Relaxed structures: WTiIr2O8

One point defect at a time was put into WTiIr2O8: O vacancy (next to 2 Ir and 1 W); O vacancy (next to 2 Ir and 1 Ti); H interstitial. The perfect cell has 24 atoms. Its lattice was held, and the atoms relaxed.

A neutral O vacancy (next to 2 Ir and 1 W) in WTiIr2O8 (Immm), 24-atom cell, relaxed in r2SCAN:
23
Lattice="-6.1538 0 0 0 0 6.4616 0 6.533 0" pbc="T T T"
O -3.077 0 1.314
O 0 0 1.312
O -3.077 3.266 1.932
O 0 3.266 1.927
Ti -3.077 0 3.195
Ir -4.629 3.266 3.233
Ir -1.525 3.266 3.233
W 0 0 3.26
O -4.706 1.261 3.271
O -1.448 1.261 3.271
O -4.706 5.272 3.271
O -1.448 5.272 3.271
O -3.077 3.266 4.519
O 0 3.266 4.529
O -3.077 0 5.146
Ir -4.701 0 6.408
Ir -1.453 0 6.408
O -4.559 2.013 6.45
O -1.594 2.013 6.45
O -4.559 4.52 6.45
O -1.594 4.52 6.45
W -3.077 3.266 6.457
Ti 0 3.266 6.452

A neutral O vacancy (next to 2 Ir and 1 W) in WTiIr2O8 (Immm), 24-atom cell, relaxed in PBEsol:
23
Lattice="-6.1161 0 0 0 0 6.4538 0 6.5193 0" pbc="T T T"
O -3.058 0 1.294
O 0 0 1.303
O -3.058 3.26 1.935
O 0 3.26 1.932
Ti -3.058 0 3.187
Ir -4.599 3.26 3.224
Ir -1.518 3.26 3.224
W 0 0 3.297
O -4.667 1.273 3.271
O -1.449 1.273 3.271
O -4.667 5.247 3.271
O -1.449 5.247 3.271
O -3.058 3.26 4.499
O 0 3.26 4.507
O -3.058 0 5.157
Ir -4.675 0 6.406
Ir -1.441 0 6.406
O -4.54 1.994 6.437
O -1.576 1.994 6.437
W -3.058 3.26 6.446
Ti 0 3.26 6.439
O -4.54 4.526 6.437
O -1.576 4.526 6.437

A neutral O vacancy (next to 2 Ir and 1 Ti) in WTiIr2O8 (Immm), 24-atom cell, relaxed in r2SCAN:
23
Lattice="-6.1538 0 0 0 0 6.4616 0 6.533 0" pbc="T T T"
Ti 0 3.266 0.006
O -3.077 0 1.299
O 0 0 1.328
O -3.077 3.266 1.944
O 0 3.266 1.926
Ti -3.077 0 3.17
W 0 0 3.207
Ir -4.625 3.266 3.235
Ir -1.529 3.266 3.235
O -4.632 1.25 3.266
O -1.522 1.25 3.266
O -4.632 5.283 3.266
O -1.522 5.283 3.266
O -3.077 3.266 4.525
O 0 3.266 4.527
O 0 0 5.161
Ir -4.505 0 6.422
Ir -1.649 0 6.422
O -4.55 2.016 6.456
O -1.603 2.016 6.456
W -3.077 3.266 6.457
O -4.55 4.517 6.456
O -1.603 4.517 6.456

A neutral O vacancy (next to 2 Ir and 1 Ti) in WTiIr2O8 (Immm), 24-atom cell, relaxed in PBEsol:
23
Lattice="-6.1161 0 0 0 0 6.4538 0 6.5193 0" pbc="T T T"
Ti 0 3.26 0.006
O -3.058 0 1.284
O 0 0 1.314
O 0 3.26 1.936
O -3.058 3.26 1.952
Ti -3.058 0 3.177
W 0 0 3.206
Ir -4.596 3.26 3.231
Ir -1.521 3.26 3.231
O -4.597 1.263 3.263
O -1.519 1.263 3.263
O -4.597 5.257 3.263
O -1.519 5.257 3.263
O -3.058 3.26 4.508
O 0 3.26 4.508
O 0 0 5.167
Ir -4.486 0 6.42
Ir -1.63 0 6.42
O -4.53 1.996 6.445
O -1.586 1.996 6.445
W -3.058 3.26 6.449
O -4.53 4.524 6.445
O -1.586 4.524 6.445
